Relaxed structures: HfNi2Si2

In HfNi2Si2 at 10 GPa, every Hf atom was replaced by Ti, Zr or Ta. Each began in the structure of HfNi2Si2, and the atoms and the lattice relaxed at 10 GPa within its symmetry.

HfNi2Si2 (I4/mmm), at 10 GPa, relaxed in WC (SIESTA):
{"group": "I4/mmm", "cell": {"a": 3.651, "c": 9.522}, "sites": [["Hf", "2a", 0, 0, 0], ["Ni", "4d", 0, 0.5, 0.25], ["Si", "4e", 0, 0, 0.3819]]}

TiNi2Si2 (I4/mmm), at 10 GPa, relaxed in r2SCAN (our DFT code):
{"group": "I4/mmm", "cell": {"a": 3.513, "c": 9.804}, "sites": [["Ni", "4d", 0, 0.5, 0.25], ["Si", "4e", 0, 0, 0.3868], ["Ti", "2a", 0, 0, 0]]}

TiNi2Si2 (I4/mmm), at 10 GPa, relaxed in PBEsol (our DFT code):
{"group": "I4/mmm", "cell": {"a": 3.497, "c": 9.811}, "sites": [["Ni", "4d", 0, 0.5, 0.25], ["Si", "4e", 0, 0, 0.3872], ["Ti", "2a", 0, 0, 0]]}

TiNi2Si2 (I4/mmm), at 10 GPa, relaxed in r2SCAN-L (VASP):
{"group": "I4/mmm", "cell": {"a": 3.522, "c": 9.817}, "sites": [["Ni", "4d", 0, 0.5, 0.25], ["Si", "4e", 0, 0, 0.3875], ["Ti", "2a", 0, 0, 0]]}

TiNi2Si2 (I4/mmm), at 10 GPa, relaxed in HSE06 (our DFT code):
{"group": "I4/mmm", "cell": {"a": 3.504, "c": 9.779}, "sites": [["Ni", "4d", 0, 0.5, 0.25], ["Si", "4e", 0, 0, 0.3866], ["Ti", "2a", 0, 0, 0]]}

ZrNi2Si2 (I4/mmm), at 10 GPa, relaxed in r2SCAN (our DFT code):
{"group": "I4/mmm", "cell": {"a": 3.682, "c": 9.526}, "sites": [["Ni", "4d", 0, 0.5, 0.25], ["Si", "4e", 0, 0, 0.3803], ["Zr", "2a", 0, 0, 0]]}

ZrNi2Si2 (I4/mmm), at 10 GPa, relaxed in PBEsol (our DFT code):
{"group": "I4/mmm", "cell": {"a": 3.661, "c": 9.528}, "sites": [["Ni", "4d", 0, 0.5, 0.25], ["Si", "4e", 0, 0, 0.3809], ["Zr", "2a", 0, 0, 0]]}

ZrNi2Si2 (I4/mmm), at 10 GPa, relaxed in r2SCAN-L (VASP):
{"group": "I4/mmm", "cell": {"a": 3.683, "c": 9.564}, "sites": [["Ni", "4d", 0, 0.5, 0.25], ["Si", "4e", 0, 0, 0.3814], ["Zr", "2a", 0, 0, 0]]}

ZrNi2Si2 (I4/mmm), at 10 GPa, relaxed in HSE06 (our DFT code):
{"group": "I4/mmm", "cell": {"a": 3.688, "c": 9.451}, "sites": [["Ni", "4d", 0, 0.5, 0.25], ["Si", "4e", 0, 0, 0.3794], ["Zr", "2a", 0, 0, 0]]}

TaNi2Si2 (I4/mmm), at 10 GPa, relaxed in r2SCAN (our DFT code):
{"group": "I4/mmm", "cell": {"a": 3.521, "c": 9.787}, "sites": [["Ni", "4d", 0, 0.5, 0.25], ["Si", "4e", 0, 0, 0.3849], ["Ta", "2a", 0, 0, 0]]}

TaNi2Si2 (I4/mmm), at 10 GPa, relaxed in PBEsol (our DFT code):
{"group": "I4/mmm", "cell": {"a": 3.514, "c": 9.773}, "sites": [["Ni", "4d", 0, 0.5, 0.25], ["Si", "4e", 0, 0, 0.3851], ["Ta", "2a", 0, 0, 0]]}

TaNi2Si2 (I4/mmm), at 10 GPa, relaxed in r2SCAN-L (VASP):
{"group": "I4/mmm", "cell": {"a": 3.529, "c": 9.815}, "sites": [["Ni", "4d", 0, 0.5, 0.25], ["Si", "4e", 0, 0, 0.3857], ["Ta", "2a", 0, 0, 0]]}

TaNi2Si2 (I4/mmm), at 10 GPa, relaxed in HSE06 (our DFT code):
{"group": "I4/mmm", "cell": {"a": 3.524, "c": 9.736}, "sites": [["Ni", "4d", 0, 0.5, 0.25], ["Si", "4e", 0, 0, 0.3841], ["Ta", "2a", 0, 0, 0]]}

TaNi2Si2 (I4/mmm), at 10 GPa, relaxed in WC (SIESTA):
{"group": "I4/mmm", "cell": {"a": 3.523, "c": 9.789}, "sites": [["Ni", "4d", 0, 0.5, 0.25], ["Si", "4e", 0, 0, 0.3853], ["Ta", "2a", 0, 0, 0]]}
